Relaxed structures: FeW3

Films of FeW3 with (110) faces were cut to different thicknesses. Each has the bulk's composition, and bare surfaces. The in-plane lattice was held at the bulk's, and all atoms relaxed.

The (110) surface of FeW3 (Fm-3m), 4.4 Å film, spin-polarized, relaxed in PBEsol (Quantum ESPRESSO):
8
Lattice="4.3534 0 0 0 6.1567 0 0 0 15.1779" pbc="T T F"
W 0 1.539 6.466
W 2.177 3.131 6.644
Fe 0 4.618 6.642
W 2.177 6.104 6.644
W 0 0.052 8.534
Fe 2.177 1.539 8.536
W 0 3.026 8.534
W 2.177 4.618 8.712

The (110) surface of FeW3 (Fm-3m), 6.5 Å film, spin-polarized, relaxed in PBEsol (Quantum ESPRESSO):
12
Lattice="4.3534 0 0 0 6.1567 0 0 0 17.3558" pbc="T T F"
W 0 1.539 6.538
W 2.177 3.096 6.545
W 2.177 6.14 6.545
Fe 0 4.618 6.65
W 0 0.05 8.678
Fe 2.177 1.539 8.678
W 0 3.028 8.678
W 2.177 4.618 8.678
Fe 0 4.618 10.706
W 0 1.539 10.818
W 2.177 3.096 10.811
W 2.177 6.14 10.811

The (110) surface of FeW3 (Fm-3m), 8.7 Å film, spin-polarized, relaxed in PBEsol (Quantum ESPRESSO):
16
Lattice="4.3534 0 0 0 6.1567 0 0 0 19.5337" pbc="T T F"
W 0 1.539 6.53
W 2.177 3.09 6.541
W 2.177 6.145 6.541
Fe 0 4.618 6.64
W 0 0.027 8.646
W 0 3.051 8.646
Fe 2.177 1.539 8.681
W 2.177 4.618 8.679
W 0 1.539 10.855
W 2.177 3.105 10.887
Fe 0 4.618 10.853
W 2.177 6.13 10.887
Fe 2.177 1.539 12.894
W 0 0.012 12.992
W 0 3.067 12.992
W 2.177 4.618 13.004
